Relaxed structures: LaScTe

The outermost plane of Sc on both faces of a (100) film of LaScTe was replaced by Nb, Ta or W. The film has 12 atoms in its cell. They relaxed, at the in-plane lattice that an earlier step gave it.

A (100) film of LaScTe, about 9 Å thick (on the ordered crystal's own axes), relaxed in PBE:
12
Lattice="4.4341 0 0 0 8.5837 0 0 0 19.6511" pbc="T T F"
Te 0 2.031 6.42
Sc 2.217 8.469 6.537
La 0 5.573 6.58
La 2.217 3.036 8.629
Sc 0 8.548 8.712
Te 2.217 6.402 8.788
Sc 2.217 0.035 10.939
Te 0 2.181 10.863
La 0 5.548 11.023
Sc 0 0.114 13.114
La 2.217 3.011 13.071
Te 2.217 6.553 13.231

A (100) film of LaScTe, about 9 Å thick (on the ordered crystal's own axes), with Nb for the outermost Sc, relaxed in PBE:
12
Lattice="4.4341 0 0 0 8.5837 0 0 0 19.8115" pbc="T T F"
Te 0 1.382 6.177
La 0 6.452 6.427
Nb 2.217 8.442 7.244
La 2.217 2.787 8.223
Sc 0 0.019 8.935
Te 2.217 6.176 9.031
Te 0 2.408 10.781
Sc 2.217 8.565 10.876
La 0 5.797 11.589
Nb 0 0.141 12.567
La 2.217 2.132 13.385
Te 2.217 7.202 13.634

A (100) film of LaScTe, about 9 Å thick (on the ordered crystal's own axes), with Ta for the outermost Sc, relaxed in PBE:
12
Lattice="4.4341 0 0 0 8.5837 0 0 0 19.8115" pbc="T T F"
Te 0 1.488 6.131
La 0 6.582 6.349
Ta 2.217 0.009 7.192
La 2.217 2.764 8.314
Sc 0 0.018 8.926
Te 2.217 6.235 8.926
Te 0 2.349 10.886
Sc 2.217 8.566 10.885
La 0 5.82 11.498
Ta 0 8.575 12.62
La 2.217 2.002 13.463
Te 2.217 7.095 13.68

A (100) film of LaScTe, about 9 Å thick (on the ordered crystal's own axes), with W for the outermost Sc, relaxed in PBE:
12
Lattice="4.4341 0 0 0 8.5837 0 0 0 19.8115" pbc="T T F"
La 0 7.275 6.132
Te 0 1.936 6.255
W 2.217 0.406 7.314
La 2.217 2.842 8.596
Te 2.217 6.413 8.651
Sc 0 0.106 8.94
Sc 2.217 8.477 10.872
Te 0 2.171 11.161
La 0 5.742 11.215
W 0 8.178 12.498
Te 2.217 6.648 13.556
La 2.217 1.309 13.68
